Cubic Zr6CuAg from first principles

Zr6CuAg was derived from Zr6AuAg (Pm-3) by replacing Au by Cu.

Method
Structure relaxed by r2SCAN in a DFT program. Relaxed separately: the hybrid HSE06 and PBEsol.

Computing times, on virtual CPUs of a shared Intel Xeon server
Method | k-points | One run
r2SCAN | 7×7×7 | 68 s on 1 CPU
PBEsol | 7×7×7 | 44 s on 1 CPU
r2SCAN+SOC | 7×7×7 | 77 s on 2 CPUs
HSE06 | 6×6×6 | 75 s on 6 CPUs
One run is the wall time to compute the 8-atom cell from scratch, at fixed geometry with those k-points, plus any analysis of its bands, orbitals and charges, which differs between methods.

The resistivity is only the part that phonons cause in a perfect, ordered crystal, by the Boltzmann equation with harmonic phonons and no thermal expansion. In tests, half of 74 compounds measured 1.1 to 2 times r2SCAN's value, or 1.2 to 2.1 times PBEsol's, in part from their defects. A quarter measured more, carbides often several times as much, and a few about a third less than was computed. With a mean free path under about 3 nm a real metal's resistivity begins to saturate. That is left out, and may be why PBEsol puts titanium's and vanadium's about 25% high. Vanadium's is 60% high in r2SCAN, which makes its coupling too strong. HSE06 tends to make a metal's bands too wide and its moments too large, so a GGA is often nearer to measurement.

Properties
Property | Method and value
Formation energy (eV/atom) | r2SCAN gives 0.000, HSE06 gives 0.048, PBEsol gives −0.037
Volume per atom (Å³) | r2SCAN gives 20.72, HSE06 gives 20.81, PBEsol gives 19.97
Resistivity from phonons at 300 K (mean over directions), in μΩ cm | r2SCAN gives 88.4, PBEsol gives 72.2
Bulk modulus (GPa) | PBEsol gives 110

It has no band gap in r2SCAN, and the states at the Fermi level are mainly Zr d. It has none in HSE06 either.

Stability
At 0 K, r2SCAN finds no imaginary vibration in a supercell of 64 atoms.

Structure
The crystal is cubic (Pm-3). Its primitive cell in fractional coordinates:
a, b, c = 5.493, 5.493, 5.493 Å; α, β, γ = 90°, 90°, 90°
Zr 0.2535 0 0.5
Zr 0.7465 0 0.5
Zr 0.5 0.2535 0
Zr 0.5 0.7465 0
Zr 0 0.5 0.2535
Zr 0 0.5 0.7465
Ag 0 0 0
Cu 0.5 0.5 0.5